Relaxed structures: Cd5HgZn2Se8

The amount of Sb in Cd5HgZn2Se8 was varied, by putting it in place of one Cd atom (site 5 of 5) in cells of 48 and 16 atoms. In each cell the atoms and the lattice relaxed.

Sb substituting for Cd (site 5 of 5) in Cd5HgZn2Se8 (P3m1), 6.67% Sb, spin-polarized, relaxed in PBE (VASP):
{"group": "P31m", "cell": {"a": 7.492, "c": 28.463}, "sites": [["Cd", "1a", 0, 0, 0.3741], ["Cd", "2b", "1/3", "2/3", 0.1122], ["Cd", "2b", "1/3", "2/3", 0.3755], ["Cd", "3c", 0, 0.6647, 0.2479], ["Cd", "3c", 0, 0.6667, 0.5023], ["Cd", "3c", 0, 0.6677, 0.7587], ["Hg", "1a", 0, 0, 0.63], ["Hg", "2b", "1/3", "2/3", 0.6302], ["Sb", "1a", 0, 0, 0.1128], ["Se", "1a", 0, 0, 0.0134], ["Se", "1a", 0, 0, 0.2785], ["Se", "1a", 0, 0, 0.5348], ["Se", "1a", 0, 0, 0.793], ["Se", "2b", "1/3", "2/3", 0.0187], ["Se", "2b", "1/3", "2/3", 0.28], ["Se", "2b", "1/3", "2/3", 0.5348], ["Se", "2b", "1/3", "2/3", 0.7918], ["Se", "3c", 0, 0.6542, 0.1516], ["Se", "3c", 0, 0.6649, 0.9043], ["Se", "3c", 0, 0.667, 0.6646], ["Se", "3c", 0, 0.6676, 0.4072], ["Zn", "1a", 0, 0, 0.8803], ["Zn", "2b", "1/3", "2/3", 0.8788], ["Zn", "3c", 0, 0.66, 0.9913]]}

Sb substituting for Cd (site 5 of 5) in Cd5HgZn2Se8 (P3m1), 20% Sb, relaxed in PBE (VASP):
16
Lattice="-0.1669 2.1108 -3.756 0.1669 2.1108 3.756 28.9238 0 1.3209" pbc="T T T"
Zn 3.38 2.114 -2.966
Se 5.858 2.114 -3.018
Cd 21.636 2.114 -1.313
Se 28.307 2.114 -1.347
Se 16.99 2.114 -1.065
Cd 14.317 2.114 -0.911
Se 9.62 2.114 -0.746
Cd 6.953 2.114 -0.588
Se 24.235 2.114 -0.543
Se 2.757 2.114 -0.436
Zn 0.291 2.114 -0.167
Hg 10.712 0.003 0.493
Se 20.87 2.114 3.798
Cd 18.195 2.114 3.932
Se 13.564 2.114 4.171
Sb 26.068 2.114 4.885
